Relaxed structures: TaNi2Si2

In TaNi2Si2, a fraction x of the Ta atoms was replaced by Zr. Every composition used one cell of 10 atoms with 2 of these sites, and the atoms and the lattice relaxed.

TaNi2Si2 (Fmmm), relaxed in r2SCAN (our DFT code):
{"group": "Fmmm", "cell": {"a": 5.056, "b": 5.058, "c": 9.894}, "sites": [["Ni", "8f", 0.25, 0.25, 0.25], ["Si", "8i", 0, 0, 0.3844], ["Ta", "4a", 0, 0, 0]]}

TaNi2Si2 (Fmmm), relaxed in PBEsol (our DFT code):
{"group": "Fmmm", "cell": {"a": 5.047, "b": 5.05, "c": 9.878}, "sites": [["Ni", "8f", 0.25, 0.25, 0.25], ["Si", "8i", 0, 0, 0.3845], ["Ta", "4a", 0, 0, 0]]}

TaNi2Si2 (Fmmm), relaxed in LDA (VASP):
{"group": "Fmmm", "cell": {"a": 5.02, "b": 5.023, "c": 9.81}, "sites": [["Ni", "8f", 0.25, 0.25, 0.25], ["Si", "8i", 0, 0, 0.3841], ["Ta", "4a", 0, 0, 0]]}

TaNi2Si2 (Fmmm), relaxed in SG4 (VASP):
{"group": "Fmmm", "cell": {"a": 5.048, "b": 5.05, "c": 9.883}, "sites": [["Ni", "8f", 0.25, 0.25, 0.25], ["Si", "8i", 0, 0, 0.3847], ["Ta", "4a", 0, 0, 0]]}

TaNi2Si2 (Fmmm), relaxed in HISS (our DFT code):
{"group": "Fmmm", "cell": {"a": 5.039, "b": 5.045, "c": 9.768}, "sites": [["Ni", "8f", 0.25, 0.25, 0.25], ["Si", "8i", 0, 0, 0.3831], ["Ta", "4a", 0, 0, 0]]}

TaNi2Si2 (Fmmm), relaxed in HSE06 (our DFT code):
{"group": "Fmmm", "cell": {"a": 5.058, "b": 5.063, "c": 9.841}, "sites": [["Ni", "8f", 0.25, 0.25, 0.25], ["Si", "8i", 0, 0, 0.3835], ["Ta", "4a", 0, 0, 0]]}

ZrTaNi4Si4 (Cmmm), relaxed in PBEsol (our DFT code):
{"group": "Cmmm", "cell": {"a": 5.149, "b": 9.79, "c": 5.146}, "sites": [["Ni", "8m", 0.25, 0.25, 0.2519], ["Si", "4i", 0, 0.3822, 0], ["Si", "4j", 0, 0.1169, 0.5], ["Ta", "2c", 0, 0.5, 0.5], ["Zr", "2a", 0, 0, 0]]}

ZrTaNi4Si4 (Cmmm), relaxed in LDA (VASP):
{"group": "Cmmm", "cell": {"a": 5.122, "b": 9.715, "c": 5.12}, "sites": [["Ni", "8m", 0.25, 0.25, 0.2519], ["Si", "4i", 0, 0.3817, 0], ["Si", "4j", 0, 0.1173, 0.5], ["Ta", "2c", 0, 0.5, 0.5], ["Zr", "2a", 0, 0, 0]]}

ZrTaNi4Si4 (Cmmm), relaxed in SG4 (VASP):
{"group": "Cmmm", "cell": {"a": 5.148, "b": 9.8, "c": 5.145}, "sites": [["Ni", "8m", 0.25, 0.25, 0.2519], ["Si", "4i", 0, 0.3825, 0], ["Si", "4j", 0, 0.1166, 0.5], ["Ta", "2c", 0, 0.5, 0.5], ["Zr", "2a", 0, 0, 0]]}

ZrTaNi4Si4 (Cmmm), relaxed in HISS (our DFT code):
{"group": "Cmmm", "cell": {"a": 5.168, "b": 9.618, "c": 5.173}, "sites": [["Ni", "8m", 0.25, 0.25, 0.2524], ["Si", "4i", 0, 0.3797, 0], ["Si", "4j", 0, 0.1189, 0.5], ["Ta", "2c", 0, 0.5, 0.5], ["Zr", "2a", 0, 0, 0]]}

ZrTaNi4Si4 (Cmmm), relaxed in HSE06 (our DFT code):
{"group": "Cmmm", "cell": {"a": 5.178, "b": 9.709, "c": 5.183}, "sites": [["Ni", "8m", 0.25, 0.25, 0.2522], ["Si", "4i", 0, 0.3804, 0], ["Si", "4j", 0, 0.1183, 0.5], ["Ta", "2c", 0, 0.5, 0.5], ["Zr", "2a", 0, 0, 0]]}

ZrNi2Si2 (Fmmm), relaxed in r2SCAN (our DFT code):
{"group": "Fmmm", "cell": {"a": 5.304, "b": 5.307, "c": 9.637}, "sites": [["Ni", "8f", 0.25, 0.25, 0.25], ["Si", "8i", 0, 0, 0.3793], ["Zr", "4a", 0, 0, 0]]}

ZrNi2Si2 (Fmmm), relaxed in LDA (VASP):
{"group": "Fmmm", "cell": {"a": 5.25, "b": 5.251, "c": 9.551}, "sites": [["Ni", "8f", 0.25, 0.25, 0.25], ["Si", "8i", 0, 0, 0.3793], ["Zr", "4a", 0, 0, 0]]}

ZrNi2Si2 (Fmmm), relaxed in SG4 (VASP):
{"group": "Fmmm", "cell": {"a": 5.274, "b": 5.277, "c": 9.642}, "sites": [["Ni", "8f", 0.25, 0.25, 0.25], ["Si", "8i", 0, 0, 0.3801], ["Zr", "4a", 0, 0, 0]]}

ZrNi2Si2 (Fmmm), relaxed in HISS (our DFT code):
{"group": "Fmmm", "cell": {"a": 5.307, "b": 5.321, "c": 9.451}, "sites": [["Ni", "8f", 0.25, 0.25, 0.25], ["Si", "8i", 0, 0, 0.3773], ["Zr", "4a", 0, 0, 0]]}

ZrNi2Si2 (Fmmm), relaxed in HSE06 (our DFT code):
{"group": "Fmmm", "cell": {"a": 5.319, "b": 5.327, "c": 9.53}, "sites": [["Ni", "8f", 0.25, 0.25, 0.25], ["Si", "8i", 0, 0, 0.3779], ["Zr", "4a", 0, 0, 0]]}
